Mg4NiPdAl2 (P-3m1)

Mg4NiPdAl2 was modelled from Mg2PtAl (P63/mmc) by replacing Pt by Pd, then making a 2 + 2 superlattice of Pd and Ni (0001) planes (on the ordered crystal's own axes).

r2SCAN: meta-GGA DFT (our DFT code), gave the structure
HSE06: hybrid DFT (our DFT code), relaxed for itself
MACE-MPA-0: machine-learned potential, relaxed for itself

Computing times, on virtual CPUs of a shared AMD EPYC server
Method | k-points | One run
r2SCAN (our DFT code) | 8×8×2 | 59 s on 1 CPU
r2SCAN (our DFT code, second run) | 8×8×2 | 37 s on 1 CPU
r2SCAN-L (VASP) | 8×8×2 | not given
HSE06 (our DFT code) | 8×8×2 | 54 s on 8 CPUs
MACE-MPA-0 | n/a | under 1 s on 1 CPU
One run is the wall time to compute the 16-atom cell from scratch, at fixed geometry with those k-points, plus any analysis of its bands, orbitals and charges, which differs between methods.

The properties listed below are for a state with no moment on Ni. HSE06 tends to make a metal's bands too wide and its moments too large, so a GGA is often nearer to measurement. The density of states is a broadened average over interpolated bands, and can be 20% or more from the value at the Fermi level itself. A review of the runs doubts the density of states from r2SCAN (our DFT code), r2SCAN (our DFT code, second run), r2SCAN-L (VASP) and HSE06 (our DFT code), as the k-mesh, or the interpolation on it, may be too coarse.

The crystal is trigonal (P-3m1). Its primitive cell in POSCAR format:
Mg4NiPdAl2
1.0
4.3285 0 0
-2.1642 3.7486 0
0 0 17.0985
Mg Al Ni Pd
8 4 2 2
Direct
0.3333 0.6667 0.2895
0.3333 0.6667 0.7922
0.6667 0.3333 0.2105
0.6667 0.3333 0.7078
0.6667 0.3333 0.0452
0.6667 0.3333 0.5364
0.3333 0.6667 0.4548
0.3333 0.6667 0.9636
0 0 0.1271
0 0 0.6226
0 0 0.3729
0 0 0.8774
0.3333 0.6667 0.1267
0.6667 0.3333 0.3733
0.3333 0.6667 0.6233
0.6667 0.3333 0.8767

Property | Method and value
Formation energy (eV/atom) | r2SCAN gives −0.364, HSE06 gives −0.415, MACE-MPA-0 gives −0.355
Volume per atom (Å³) | r2SCAN gives 17.34, HSE06 gives 17.38, MACE-MPA-0 gives 17.50
Bulk modulus (GPa) | MACE-MPA-0 gives 74
Density of states within 0.4 eV of E_F (states/eV per atom) | r2SCAN gives 0.32, HSE06 gives 0.27

It has no band gap in r2SCAN. It has none in HSE06 either. The force field EAM disagrees on the volume per atom, giving 19.57 Å³.

At 0 K, MACE-MPA-0 finds no imaginary vibration in a supercell of 64 atoms.